Relaxed structures: Ba4AsSe2

One point defect at a time was put into Ba4AsSe2: As vacancy; Se-on-As antisite. The perfect cell has 28 atoms. Its lattice was held, and the atoms relaxed.

Ba4AsSe2 (P21/m), relaxed in r2SCAN:
{"group": "P2_1/m", "cell": {"a": 4.645, "b": 15.449, "c": 8.006, "beta": 106.86}, "sites": [["As", "2e", 0.113, 0.75, 0.226], ["Ba", "2a", 0, 0, 0], ["Ba", "2e", 0.4631, 0.75, 0.9261], ["Ba", "4f", 0.2782, 0.1269, 0.5563], ["Se", "4f", 0.3641, 0.5622, 0.7285]]}

Ba4AsSe2 (P21/m), relaxed in PBEsol:
{"group": "P2_1/m", "cell": {"a": 4.564, "b": 15.195, "c": 7.873, "beta": 106.85}, "sites": [["As", "2e", 0.1118, 0.75, 0.2238], ["Ba", "2a", 0, 0, 0], ["Ba", "2e", 0.4624, 0.75, 0.9249], ["Ba", "4f", 0.2793, 0.1264, 0.5585], ["Se", "4f", 0.3629, 0.5635, 0.7262]]}

A neutral As vacancy in Ba4AsSe2 (P21/m), 28-atom cell, relaxed in r2SCAN:
27
Lattice="-2.3224 7.6617 0 9.2894 0 0 -4.6447 0 -15.4492" pbc="T T T"
Se -4.641 5.58 -14.549
Se -0.002 5.606 -14.534
Ba 2.263 3.468 -13.551
Ba -2.265 3.458 -13.54
As 0.007 1.758 -11.587
Ba -4.566 6.935 -11.587
Ba -0.061 7.006 -11.587
Ba -2.265 3.458 -9.634
Ba 2.263 3.468 -9.623
Se -0.002 5.606 -8.639
Se 4.648 5.58 -8.624
Ba -0.006 0.033 -7.721
Ba 2.324 7.559 -7.46
Se -2.33 2.089 -6.744
Se 2.328 2.1 -6.739
Ba 4.665 4.244 -5.743
Ba -0.023 4.25 -5.734
Ba 2.322 0.583 -3.864
Ba 6.966 0.583 -3.861
As 2.321 5.956 -3.942
As -2.324 5.956 -3.782
Ba 0.02 4.244 -1.981
Ba 4.622 4.25 -1.991
Se 2.315 2.089 -0.981
Se 6.972 2.1 -0.986
Ba -2.321 7.559 -0.264
Ba 4.639 0.033 -0.004

A neutral As vacancy in Ba4AsSe2 (P21/m), 28-atom cell, relaxed in PBEsol:
27
Lattice="-2.2821 7.5349 0 9.1284 0 0 -4.5642 0 -15.1955" pbc="T T T"
Ba -0.006 0.03 -15.187
Se -4.571 5.463 -14.268
Se 0.006 5.498 -14.267
Ba -2.222 3.389 -13.32
Ba 2.219 3.381 -13.333
As 0.003 1.685 -11.397
Ba -4.501 6.839 -11.397
Ba -0.037 6.895 -11.397
Ba -2.222 3.389 -9.473
Ba 2.219 3.381 -9.46
Se 0.006 5.498 -8.526
Se 4.557 5.463 -8.525
Ba -0.006 0.03 -7.606
Ba 2.283 7.435 -7.343
Se -2.291 2.074 -6.625
Se 2.289 2.082 -6.609
Ba -0.021 4.196 -5.655
Ba 4.583 4.192 -5.663
As 2.281 5.875 -3.869
Ba 2.282 0.579 -3.796
Ba 6.846 0.579 -3.802
As -2.283 5.875 -3.729
Ba 0.019 4.192 -1.935
Ba 4.544 4.196 -1.943
Se 2.274 2.074 -0.973
Se 6.853 2.082 -0.989
Ba -2.281 7.435 -0.255

A neutral Se-on-As antisite in Ba4AsSe2 (P21/m), 28-atom cell, relaxed in r2SCAN:
28
Lattice="-2.3224 7.6617 0 9.2894 0 0 -4.6447 0 -15.4492" pbc="T T T"
Ba 0 0.054 -15.324
Se -4.652 5.581 -14.498
Se 0.006 5.585 -14.52
Ba -2.297 3.447 -13.489
Ba 2.298 3.438 -13.498
As 0.003 1.716 -11.587
Se 4.642 1.794 -11.587
Ba 0.022 7.03 -11.587
Ba -4.668 7.051 -11.587
Ba -2.297 3.447 -9.684
Ba 2.298 3.438 -9.675
Se 0.006 5.585 -8.654
Se 4.637 5.581 -8.676
Ba 0 0.054 -7.849
Ba 2.323 7.547 -7.453
Se -2.323 2.078 -6.781
Se 2.323 2.089 -6.767
Ba 4.674 4.248 -5.764
Ba -0.029 4.242 -5.746
As 2.323 5.95 -4.001
Ba 2.322 0.577 -3.862
Ba 6.967 0.577 -3.862
As -2.322 5.95 -3.723
Ba 0.029 4.248 -1.961
Ba 4.616 4.242 -1.978
Se 6.968 2.089 -0.958
Se 2.322 2.078 -0.943
Ba -2.322 7.547 -0.271

A neutral Se-on-As antisite in Ba4AsSe2 (P21/m), 28-atom cell, relaxed in PBEsol:
28
Lattice="-2.2821 7.5349 0 9.1284 0 0 -4.5642 0 -15.1955" pbc="T T T"
Ba 0 0.029 -15.143
Se -4.57 5.47 -14.229
Se 0.004 5.474 -14.249
Ba -2.259 3.359 -13.275
Ba 2.26 3.353 -13.283
As 0.002 1.657 -11.397
Se 4.561 1.719 -11.397
Ba -4.584 6.942 -11.397
Ba 0.016 6.923 -11.397
Ba -2.259 3.359 -9.518
Ba 2.26 3.353 -9.51
Se 4.559 5.47 -8.564
Se 0.004 5.474 -8.544
Ba 0 0.029 -7.65
Ba 2.282 7.438 -7.372
Se -2.285 2.067 -6.652
Se 2.287 2.078 -6.638
Ba -0.022 4.196 -5.663
Ba 4.587 4.202 -5.677
As 2.282 5.874 -3.897
Ba 2.282 0.585 -3.798
Ba 6.847 0.585 -3.8
As -2.282 5.874 -3.701
Ba 0.022 4.202 -1.921
Ba 4.542 4.196 -1.935
Se 6.851 2.078 -0.959
Se 2.279 2.067 -0.946
Ba -2.282 7.438 -0.226
